Computed properties of TiMoC (P3m1)

The starting structure is that of Nb2C (P-3m1), with Nb replaced by equal parts of Ti and Mo in one ordered arrangement.

Structure relaxed by PBEsol in the program VASP. Also run on that structure: r2SCAN+rVV10 (VASP). Relaxed separately: the machine-learned potential PET-OMat-S.

Computing times, on virtual CPUs of a shared server
Method | k-points | One run
PBEsol (VASP) | 14×14×7 | 1.7 min on 1 CPU
r2SCAN+rVV10 (VASP) | 14×14×7 | 8 min on 1 CPU
PET-OMat-S | n/a | under 1 s on 1 CPU
One run is the wall time to compute the 3-atom cell from scratch, at fixed geometry with those k-points, plus any analysis of its bands, orbitals and charges, which differs between methods.

The density of states is a broadened average over interpolated bands, and can be 20% or more from the value at the Fermi level itself. The formation energy's elemental references include diamond-cubic C. The Fermi velocity is from interpolated bands, which at times puts it 10 to 20% too low.

{"space_group": "P3m1 (No. 156)", "abc_angstrom": [2.987, 2.987, 4.777], "angles": [90, 90, 120], "sites": [["C", "1a", 0, 0, 0.9985], ["Ti", "1c", 0.6667, 0.3333, 0.7489], ["Mo", "1b", 0.3333, 0.6667, 0.2526]]}

Property | Method and value
Formation energy (eV/atom) | PBEsol gives −0.514, PET-OMat-S gives −0.518
Volume per atom (Å³) | PBEsol gives 12.31, PET-OMat-S gives 12.68
Bulk modulus (GPa) | PET-OMat-S gives 210
Density of states at E_F (states/eV per atom) | PBEsol gives 0.64, r2SCAN+rVV10 gives 0.46
Mean Fermi velocity (10⁵ m/s) | PBEsol gives 2.1, r2SCAN+rVV10 gives 2.1

It has no band gap in PBEsol, and the states at the Fermi level are mainly Mo d and Ti d.

At 0 K, PET-OMat-S finds no imaginary vibration in a supercell of 24 atoms.